Relaxed structures: InN

Films of InN with (11-20) faces were cut to different thicknesses. Each has the bulk's composition, and bare surfaces. The in-plane lattice was held at the bulk's, and all atoms relaxed.

The (11-20) surface of InN (P63mc), 3.5 Å film, relaxed in PBEsol (Quantum ESPRESSO):
8
Lattice="5.7032 0 0 0 6.1161 0 0 0 14.7694" pbc="T T F"
N 4.931 1.036 6.471
N 2.079 5.08 6.471
In 2.94 0.787 6.878
In 0.088 5.329 6.878
In 0.088 2.271 7.891
In 2.94 3.845 7.891
N 2.079 2.022 8.298
N 4.931 4.094 8.298

The (11-20) surface of InN (P63mc), 8.8 Å film, relaxed in PBEsol (Quantum ESPRESSO):
20
Lattice="5.7032 0 0 0 6.1161 0 0 0 20.0776" pbc="T T F"
N 4.994 1.063 6.463
N 2.142 5.053 6.463
In 2.966 0.826 6.706
In 0.114 5.29 6.706
In 5.675 2.054 8.23
In 2.823 4.062 8.23
N 2.129 2.036 8.261
N 4.981 4.08 8.261
In 2.829 1.008 10.039
N 4.996 1.041 10.039
N 2.144 5.075 10.039
In 5.681 5.108 10.039
N 2.129 2.036 11.816
In 5.675 2.054 11.847
In 2.823 4.062 11.847
N 4.981 4.08 11.816
In 2.966 0.826 13.371
In 0.114 5.29 13.371
N 4.994 1.063 13.615
N 2.142 5.053 13.615
